Relaxed structures: Rb2AgCl7

Films of Rb2AgCl7 were cut with (010) or (100) faces. Each has the bulk's composition, and bare surfaces. Indices refer to the conventional cell of the ordered crystal (C2/m). The in-plane lattice was held at the bulk's, and all atoms relaxed.

The (010) surface of Rb2AgCl7 (C2/m), 10.3 Å film, relaxed in HSE06:
30
Lattice="11.0221 -0.632 0 -2.6934 8.6216 0 0 0 23.1296" pbc="T T F"
Cl 3.865 2.375 6.414
Cl 4.464 5.615 6.414
Ag 4.164 3.995 8.007
Rb 8.336 -0.329 8.31
Cl 7.548 2.858 8.312
Cl -1.347 4.311 8.287
Cl 0.781 5.131 8.312
Rb -0.008 8.318 8.31
Cl 3.942 2.408 9.669
Cl 4.386 5.581 9.669
Cl 0.168 1.594 9.92
Cl 8.161 6.395 9.92
Cl 5.511 -0.316 11.565
Ag 0 0 11.565
Cl 7.699 0.316 11.565
Rb 6.657 3.607 11.565
Rb 1.672 4.382 11.565
Cl 0.63 7.674 11.565
Cl 0.168 1.594 13.21
Cl 8.161 6.395 13.21
Cl 3.942 2.408 13.46
Cl 4.386 5.581 13.46
Rb 8.336 -0.329 14.82
Cl 7.548 2.858 14.818
Cl -1.347 4.311 14.843
Cl 0.781 5.131 14.818
Rb -0.008 8.318 14.82
Ag 4.164 3.995 15.123
Cl 3.865 2.375 16.716
Cl 4.464 5.615 16.716

The (010) surface of Rb2AgCl7 (C2/m), 10.3 Å film, relaxed in PBEsol:
30
Lattice="10.3514 -0.0066 0 -2.0571 8.2264 0 0 0 23.1296" pbc="T T F"
Cl 3.936 2.462 6.506
Cl 4.359 5.758 6.506
Ag 4.147 4.11 8.092
Cl 7.204 3.257 8.293
Cl -1.029 4.113 8.25
Cl 1.091 4.963 8.293
Rb 7.75 0.043 8.351
Rb 0.544 8.177 8.351
Cl 4.04 2.503 9.749
Cl 4.255 5.716 9.749
Cl 0.069 1.62 9.911
Cl 8.226 6.6 9.911
Ag 0 0 11.565
Cl 5.176 -0.003 11.565
Cl 7.336 0.728 11.565
Rb 6.595 4.01 11.565
Rb 1.699 4.21 11.565
Cl 0.958 7.492 11.565
Cl 0.069 1.62 13.219
Cl 8.226 6.6 13.219
Cl 4.04 2.503 13.38
Cl 4.255 5.716 13.38
Rb 7.75 0.043 14.778
Cl 7.204 3.257 14.836
Cl 1.091 4.963 14.836
Rb 0.544 8.177 14.778
Cl -1.029 4.113 14.879
Ag 4.147 4.11 15.038
Cl 3.936 2.462 16.624
Cl 4.359 5.758 16.624

The (010) surface of Rb2AgCl7 (C2/m), 10.3 Å film, relaxed in r2SCAN:
30
Lattice="10.5011 -0.1957 0 -2.237 8.4078 0 0 0 23.1296" pbc="T T F"
Cl 3.883 2.456 6.456
Cl 4.381 5.756 6.456
Ag 4.132 4.106 8.056
Cl -1.119 4.204 8.231
Rb 7.869 -0.045 8.31
Cl 7.227 3.193 8.275
Cl 1.037 5.019 8.275
Rb 0.395 8.257 8.31
Cl 3.975 2.492 9.727
Cl 4.289 5.72 9.727
Cl 0.118 1.622 9.903
Cl 8.146 6.59 9.903
Cl 5.251 -0.098 11.565
Ag 0 0 11.565
Cl 7.437 0.617 11.565
Rb 6.591 3.924 11.565
Rb 1.673 4.288 11.565
Cl 0.827 7.595 11.565
Cl 0.118 1.622 13.227
Cl 8.146 6.59 13.227
Cl 3.975 2.492 13.403
Cl 4.289 5.72 13.403
Rb 7.869 -0.045 14.82
Rb 0.395 8.257 14.82
Cl 7.227 3.193 14.854
Cl -1.119 4.204 14.898
Cl 1.037 5.019 14.854
Ag 4.132 4.106 15.074
Cl 3.883 2.456 16.674
Cl 4.381 5.756 16.674

The (010) surface of Rb2AgCl7 (C2/m), 10.3 Å film, relaxed in r2SCAN+rVV10:
30
Lattice="10.2569 -0.0607 0 -2.0795 8.2743 0 0 0 23.1296" pbc="T T F"
Cl 3.864 2.448 6.5
Cl 4.313 5.766 6.5
Ag 4.089 4.107 8.097
Cl -1.04 4.137 8.225
Rb 7.655 0.049 8.326
Cl 7.068 3.265 8.283
Cl 1.109 4.948 8.283
Rb 0.523 8.164 8.326
Cl 3.956 2.49 9.767
Cl 4.222 5.724 9.767
Cl 0.113 1.626 9.903
Cl 8.064 6.588 9.903
Ag 0 0 11.565
Cl 5.128 -0.03 11.565
Cl 7.293 0.723 11.565
Rb 6.531 3.987 11.565
Rb 1.646 4.227 11.565
Cl 0.884 7.49 11.565
Cl 0.113 1.626 13.227
Cl 8.064 6.588 13.227
Cl 3.956 2.49 13.363
Cl 4.222 5.724 13.363
Rb 7.655 0.049 14.804
Cl 7.068 3.265 14.847
Cl 1.109 4.948 14.847
Rb 0.523 8.164 14.804
Cl -1.04 4.137 14.904
Ag 4.089 4.107 15.032
Cl 3.864 2.448 16.629
Cl 4.313 5.766 16.629

The (100) surface of Rb2AgCl7 (C2/m), 10.0 Å film, relaxed in HSE06:
20
Lattice="6.9862 0 0 0 9.0113 0 0 0 22.6714" pbc="T T F"
Cl 0 2.166 6.073
Rb 0 5.285 7.122
Cl 0 1.71 8.186
Cl 1.875 7.587 8.611
Cl 5.111 7.587 8.611
Ag 3.493 6.055 9.171
Cl 1.888 4.465 9.565
Cl 5.099 4.465 9.565
Cl 0 1.236 10.577
Rb 3.493 1.497 10.949
Rb 0 7.009 11.722
Cl 3.493 7.27 12.094
Cl 1.606 4.04 13.106
Cl 5.381 4.04 13.106
Ag 0 2.45 13.501
Cl 1.618 0.919 14.06
Cl 5.368 0.919 14.06
Cl 3.493 6.796 14.486
Rb 3.493 3.22 15.549
Cl 3.493 6.339 16.598

The (100) surface of Rb2AgCl7 (C2/m), 10.0 Å film, relaxed in PBEsol:
20
Lattice="6.8716 0 0 0 8.4797 0 0 0 22.6714" pbc="T T F"
Cl 0 1.948 6.116
Rb 0 5.036 7.152
Cl 0 1.572 8.294
Cl 1.818 7.31 8.707
Cl 5.054 7.31 8.707
Ag 3.436 5.757 9.225
Cl 1.819 4.157 9.57
Cl 5.053 4.157 9.57
Cl 0 1.258 10.651
Rb 3.436 1.486 11.014
Rb 0 6.518 11.657
Cl 3.436 6.746 12.02
Cl 1.617 3.847 13.101
Cl 5.255 3.847 13.101
Ag 0 2.247 13.446
Cl 1.618 0.694 13.965
Cl 5.254 0.694 13.965
Cl 3.436 6.432 14.377
Rb 3.436 2.968 15.52
Cl 3.436 6.056 16.555

The (100) surface of Rb2AgCl7 (C2/m), 10.0 Å film, relaxed in r2SCAN:
20
Lattice="6.9139 0 0 0 8.6992 0 0 0 22.6714" pbc="T T F"
Cl 0 2.058 6.014
Rb 0 5.169 7.13
Cl 0 1.67 8.19
Cl 1.826 7.465 8.742
Cl 5.087 7.465 8.742
Ag 3.457 5.9 9.252
Cl 1.836 4.284 9.578
Cl 5.078 4.284 9.578
Cl 0 1.311 10.592
Rb 3.457 1.473 10.925
Rb 0 6.738 11.747
Cl 3.457 6.901 12.08
Cl 1.621 3.928 13.093
Cl 5.293 3.928 13.093
Ag 0 2.311 13.419
Cl 1.63 0.746 13.929
Cl 5.283 0.746 13.929
Cl 3.457 6.541 14.481
Rb 3.457 3.042 15.542
Cl 3.457 6.153 16.658

The (100) surface of Rb2AgCl7 (C2/m), 10.0 Å film, relaxed in r2SCAN+rVV10:
20
Lattice="6.8272 0 0 0 8.5544 0 0 0 22.6714" pbc="T T F"
Cl 0 1.985 6.029
Rb 0 5.095 7.147
Cl 0 1.631 8.208
Cl 1.79 7.383 8.768
Cl 5.038 7.383 8.768
Ag 3.414 5.815 9.276
Cl 1.794 4.2 9.6
Cl 5.034 4.2 9.6
Cl 0 1.311 10.611
Rb 3.414 1.455 10.938
Rb 0 6.62 11.734
Cl 3.414 6.764 12.06
Cl 1.62 3.875 13.071
Cl 5.207 3.875 13.071
Ag 0 2.26 13.395
Cl 1.624 0.691 13.904
Cl 5.203 0.691 13.904
Cl 3.414 6.443 14.464
Rb 3.414 2.979 15.525
Cl 3.414 6.089 16.642
